Relaxed structures: SeS2

Hydrostatic pressure was applied to SeS2. The atoms and the lattice relaxed at each pressure.

SeS2 (C2), relaxed in PBE+D3(BJ) (VASP):
{"group": "C2", "cell": {"a": 7.142, "b": 4.295, "c": 9.291, "beta": 90.78}, "sites": [["S", "4c", 0.003, 0.2063, 0.7624], ["S", "4c", 0.1012, 0.9054, 0.9203], ["Se", "4c", 0.1203, 0.8883, 0.4098]]}

SeS2 (C2), at 1 GPa, relaxed in PBE+D3(BJ) (VASP):
{"group": "C2", "cell": {"a": 6.933, "b": 4.137, "c": 9.328, "beta": 90.68}, "sites": [["S", "4c", 0.0022, 0.2143, 0.7626], ["S", "4c", 0.1042, 0.9031, 0.9202], ["Se", "4c", 0.1247, 0.8826, 0.4097]]}

SeS2 (C2), at 2 GPa, relaxed in PBE+D3(BJ) (VASP):
{"group": "C2", "cell": {"a": 6.794, "b": 4.023, "c": 9.362, "beta": 90.54}, "sites": [["S", "4c", 0.0015, 0.2201, 0.7627], ["S", "4c", 0.1063, 0.9017, 0.9202], ["Se", "4c", 0.1277, 0.8781, 0.4096]]}

SeS2 (C2), at 4 GPa, relaxed in PBE+D3(BJ) (VASP):
{"group": "C2", "cell": {"a": 6.597, "b": 3.862, "c": 9.421, "beta": 90.31}, "sites": [["S", "4c", 0.0004, 0.2286, 0.263], ["S", "4c", 0.1097, 0.9, 0.4202], ["Se", "4c", 0.132, 0.8714, 0.9094]]}
